Computed properties of ScZrRuZn (F-43m)

ScZrRuZn was built from ScZrRuIr (F-43m) by replacing Ir by Zn.

How was it computed?
Our DFT code relaxed the cell in r2SCAN, with our DFT code's soft PAW datasets, plane waves to 500 eV, Gaussian smearing of 0.1 eV. A copy was also relaxed with PBEsol (our DFT code).

Computing times, on virtual CPUs of a shared AMD EPYC server
Method | k-points | One run
r2SCAN (our DFT code) | 10×10×10 | 24 s on 1 CPU
PBEsol (our DFT code) | 10×10×10 | 18 s on 1 CPU
revTPSS (VASP) | 10×10×10 | not given
mBEEF (VASP) | 10×10×10 | not given
HSE06 (our DFT code) | 8×8×8 | 28 s on 4 CPUs
sX-LDA (VASP) | 8×8×8 | not given
PBEsol+DMFT (w2dynamics) | 16×16×16 | not given
One run is the wall time to compute the 4-atom cell from scratch, at fixed geometry with those k-points, plus any analysis of its bands, orbitals and charges, which differs between methods. sX-LDA (VASP) takes its exact exchange from every second k-point along each axis. DMFT's k-points and times are for primitive cells, which can have fewer atoms, and one run covers its bands and all the iterations of its loop.

The plasma energy is the unscreened one, from the bands' slopes on the Fermi surface, which was sampled on a fine grid of its own, and not on the k-mesh. It is not the plasmon's energy, which is shifted by transitions between bands. Among metals that have been measured, Drude fits to optical data mostly come within 10% of such values for simple and noble metals. They are up to about 40% lower for transition metals and their compounds, and lower still for strongly correlated ones. The resistivity is only the part that phonons cause in a perfect, ordered crystal, by the Boltzmann equation with harmonic phonons and no thermal expansion. In tests, half of 74 compounds measured 1.1 to 2 times r2SCAN's value, or 1.2 to 2.1 times PBEsol's, in part from their defects. A quarter measured more, carbides often several times as much, and a few about a third less than was computed. With a mean free path under about 3 nm a real metal's resistivity begins to saturate. That is left out, and may be why PBEsol puts titanium's and vanadium's about 25% high. Vanadium's is 60% high in r2SCAN, which makes its coupling too strong.

What does the calculation predict?
Method | Formation energy (eV/atom) | Volume per atom (Å³) | Resistivity from phonons at 300 K (mean over directions), in μΩ cm | Drude plasma energy (mean over directions), in eV
r2SCAN | −0.493 | 17.60 | 40.7 | 4.05
PBEsol | −0.429 | 17.15 | 41.3 | 4.11

It has no band gap in r2SCAN. It has none in HSE06 or sX-LDA either. Dynamical mean-field theory (PBEsol+DMFT in w2dynamics; U = 4.7 eV and J = 0.62 eV on Ru d) describes the paramagnet at 600 K. Such results depend on U and J. The paramagnet is a Fermi liquid. It has a mass enhancement of 1.0 and no large unscreened d moment.

What is known of its stability?
At 0 K, r2SCAN finds no imaginary vibration in a supercell of 256 atoms.

Where are the atoms?
{"space_group": "F-43m (No. 216)", "abc_angstrom": [6.555, 6.555, 6.555], "angles": [90, 90, 90], "sites": [["Sc", "4a", 0, 0, 0], ["Zr", "4b", 0, 0, 0.5], ["Ru", "4c", 0.25, 0.25, 0.25], ["Zn", "4d", 0.25, 0.25, 0.75]]}